Computed properties of HfMo3V2N6 (P3m1)

This crystal was modelled from HfMo3Cr2N6 (P3m1; itself made from MoN by substitution) by replacing Cr by V.

We optimised the atoms and lattice with plane-wave r2SCAN in VASP, keeping the symmetry. For comparison we relaxed it with PBEsol (VASP) and the machine-learned potential MACE-MPA-0.

Computing times, on virtual CPUs of a shared Intel Xeon server
Method | k-points | One run
r2SCAN (VASP) | 13×13×2 | 6.4 min on 2 CPUs
PBEsol (VASP) | 13×13×2 | 3.2 min on 2 CPUs
MACE-MPA-0 | n/a | under 1 s on 1 CPU
One run is the wall time to compute the 12-atom cell from scratch, at fixed geometry with those k-points, plus any analysis of its bands, orbitals and charges, which differs between methods.

The density of states is a broadened average over interpolated bands, and can be 20% or more from the value at the Fermi level itself.

Trigonal, P3m1 (No. 156), with a = 2.857 Å, c = 16.700 Å
N 1c (2/3, 1/3, 0.0815), 1b (1/3, 2/3, 0.2644), 1c (2/3, 1/3, 0.4155), 1b (1/3, 2/3, 0.5881), 1c (2/3, 1/3, 0.7390), 1b (1/3, 2/3, 0.9103)
V 1a (0, 0, 0.3395), 1a (0, 0, 0.6643)
Mo 1a (0, 0, 0.9968), 1a (0, 0, 0.5018), 1a (0, 0, 0.8267)
Hf 1a (0, 0, 0.1720)

At 0 K, MACE-MPA-0 finds it unstable, with imaginary vibration in a supercell of 48 atoms (down to 84i cm⁻¹).

Property | Method and value
Formation energy (eV/atom) | r2SCAN gives −0.906, PBEsol gives −0.975, MACE-MPA-0 gives −0.696
Volume per atom (Å³) | r2SCAN gives 9.84, PBEsol gives 9.64, MACE-MPA-0 gives 10.05
Bulk modulus (GPa) | MACE-MPA-0 gives 333
Density of states within 0.4 eV of E_F (states/eV per atom) | r2SCAN gives 0.43, PBEsol gives 0.43

It has no band gap in r2SCAN, and the states at the Fermi level are mainly V d and Mo d.